Orthorhombic Bi4S3OTe2 from first principles

This crystal was derived from Bi2O2Te (I4/mmm) by replacing 75% of the O by S in an ordered pattern.

How was it computed?
We optimised the atoms and lattice with plane-wave r2SCAN in VASP, keeping the symmetry. We then ran the hybrid HSE06 (VASP) on the result. For comparison we relaxed it with PBEsol (VASP) and the machine-learned potential SevenNet-l3i5.

Computing times, on virtual CPUs of a shared Intel Xeon server
Method | k-points | One run
r2SCAN (VASP) | 6×6×6 | 4 min on 8 CPUs
PBEsol (VASP) | 6×6×6 | 3.2 min on 4 CPUs
rMS-RPBEl (VASP) | 6×6×6 | 4.5 min on 4 CPUs
HSE06 (VASP) | 6×6×6 | 75 min on 16 CPUs
SevenNet-l3i5 | n/a | under 1 s on 1 CPU
One run is the wall time to compute the 10-atom cell from scratch, at fixed geometry with those k-points, plus any analysis of its bands, orbitals and charges, which differs between methods. HSE06 (VASP) takes its exact exchange from every second k-point along each axis.

A machine-learned potential finds that this structure, once disturbed, distorts and gains at least 102 meV per atom. The formation energy's elemental references include the S8 molecule. HSE06 tends to make a metal's bands too wide and its moments too large, so a GGA is often nearer to measurement. The density of states is a broadened average over interpolated bands, and can be 20% or more from the value at the Fermi level itself.

Where are the atoms?
The crystal is orthorhombic, C222 (No. 21), with a = 6.293 Å, b = 13.069 Å, c = 6.351 Å. Its sites are S 2b (0, 1/2, 0), 2d (0, 0, 1/2), 2a (0, 0, 0); O 2c (0, 1/2, 1/2); Te 4k (1/4, 1/4, 0.732); Bi 8l (0.273, 0.1089, 0.277).

What does the calculation predict?
Property | r2SCAN | HSE06 | PBEsol | SevenNet-l3i5
Formation energy (eV/atom) | −0.290 | n/a | −0.290 | −0.288
Volume per atom (Å³) | 26.12 | n/a | 25.08 | 26.09
Density of states within 0.4 eV of E_F (states/eV per atom) | 0.37 | 0.29 | 0.29 | n/a

It has no band gap in r2SCAN, and the states at the Fermi level are mainly Te p and S p. It has none in HSE06 either.

What is known of its stability?
At 0 K, SevenNet-l3i5 finds it unstable, with imaginary vibration at the zone centre (down to 40i cm⁻¹).